Crystal record: Hf4Zr4CN (C2/m)

This crystal was derived from Hf2Zr2N (P-3m1) by replacing 50% of the N by C in an ordered pattern.

The geometry is from PBEsol (420 eV cutoff) under symmetry constraints. Values from the hybrid HSE06 and the machine-learned potential PET-OMAD-S follow a separate relaxation.

Computing times, on virtual CPUs of a shared AMD EPYC server
Method | k-points | One run
PBEsol | 9×9×9 | 1.7 min on 2 CPUs
r2SCAN | 9×9×9 | 98 s on 2 CPUs
HSE06 | 9×9×9 | 2.1 min on 16 CPUs
PET-OMAD-S | n/a | under 1 s on 1 CPU
One run is the wall time to compute the 10-atom cell from scratch, at fixed geometry with those k-points, plus any analysis of its bands, orbitals and charges, which differs between methods.

The formation energy's elemental references include diamond-cubic C. HSE06 tends to make a metal's bands too wide and its moments too large, so a GGA is often nearer to measurement. The density of states is a broadened average over interpolated bands, and can be 20% or more from the value at the Fermi level itself.

The crystal is monoclinic (C2/m). Its primitive cell in fractional coordinates:
a, b, c = 3.194, 5.522, 10.842 Å; α, β, γ = 104.79°, 98.47°, 90°
C 0 0 0
N 0.5 0.5 0
Zr 0.6882 0.0179 0.3763
Zr 0.1884 0.52 0.3769
Zr 0.3118 0.9821 0.6237
Zr 0.8116 0.48 0.6231
Hf 0.9383 0.2719 0.8766
Hf 0.4375 0.7707 0.875
Hf 0.0617 0.7281 0.1234
Hf 0.5625 0.2293 0.125

At 0 K, PBEsol finds no imaginary vibration at the zone centre. Its PBEsol energy of mixing from Hf2Zr2N and Hf2Zr2C in the P-3m1 structure is −11 meV/atom.

Property | Method and value
Formation energy (eV/atom) | PBEsol gives −0.602, HSE06 gives −0.592, PET-OMAD-S gives −0.625
Volume per atom (Å³) | PBEsol gives 18.27, HSE06 gives 18.90, PET-OMAD-S gives 18.37
Bulk modulus (GPa) | PBEsol gives 129, PET-OMAD-S gives 112
Density of states within 0.4 eV of E_F (states/eV per atom) | PBEsol gives 0.84, HSE06 gives 0.63
Shear modulus (GPa) | PBEsol gives 47, PET-OMAD-S gives 50
Debye temperature from elasticity (K) | PBEsol gives 274, PET-OMAD-S gives 283

It has no band gap in PBEsol, and the states at the Fermi level are mainly Zr d and Hf d. It has none in HSE06 either.